Crystal record: LaPd2Ge3 (P6/mmm)

LaPd2Ge3 was built from LaPd2Ga3 (P6/mmm) by replacing Ga by Ge.

How was it computed?
Our DFT code relaxed the cell in PBEsol, with our DFT code's soft PAW datasets, plane waves to 420 eV, Gaussian smearing of 0.1 eV. A copy was also relaxed with the machine-learned potential PET-OMat-S, r2SCAN (our DFT code) and PBE (GPAW).

Computing times, on virtual CPUs of a shared Intel Xeon (Granite Rapids) server
Method | k-points | One run
PBEsol (our DFT code) | 8×8×8 | 40 s on 1 CPU
PBE (GPAW) | 8×8×8 | not given
r2SCAN (our DFT code) | 8×8×8 | 36 s on 1 CPU
PET-OMat-S | n/a | under 1 s on 1 CPU
One run is the wall time to compute the 6-atom cell from scratch, at fixed geometry with those k-points, plus any analysis of its bands, orbitals and charges, which differs between methods.

The density of states is a broadened average over interpolated bands, and can be 20% or more from the value at the Fermi level itself. PBEsol: This metal's shear constants change too much with the k-mesh or smearing to give.

What does the calculation predict?
Method | Formation energy (eV/atom) | Volume per atom (Å³) | Bulk modulus (GPa) | Density of states at E_F (states/eV per atom)
PBEsol | −0.636 | 18.52 | 111 | 0.41
PET-OMat-S | −0.596 | 19.37 | 95 | n/a
r2SCAN | −0.584 | 18.97 | n/a | 0.38
PBE | −0.586 | 19.45 | n/a | 0.42

It has no band gap in PBEsol.

What is known of its stability?
At 0 K, PET-OMat-S finds it unstable, with imaginary vibration at the zone centre (down to 31i cm⁻¹).

Where are the atoms?
data_LaPd2Ge3
_symmetry_space_group_name_H-M 'P6/mmm'
_symmetry_Int_Tables_number 191
_cell_length_a 5.515
_cell_length_b 5.515
_cell_length_c 4.218
_cell_angle_alpha 90
_cell_angle_beta 90
_cell_angle_gamma 120
loop_
_atom_site_label
_atom_site_fract_x
_atom_site_fract_y
_atom_site_fract_z
Ge1 0 0.5 0.5
Pd1 0.3333 0.6667 0
La1 0 0 0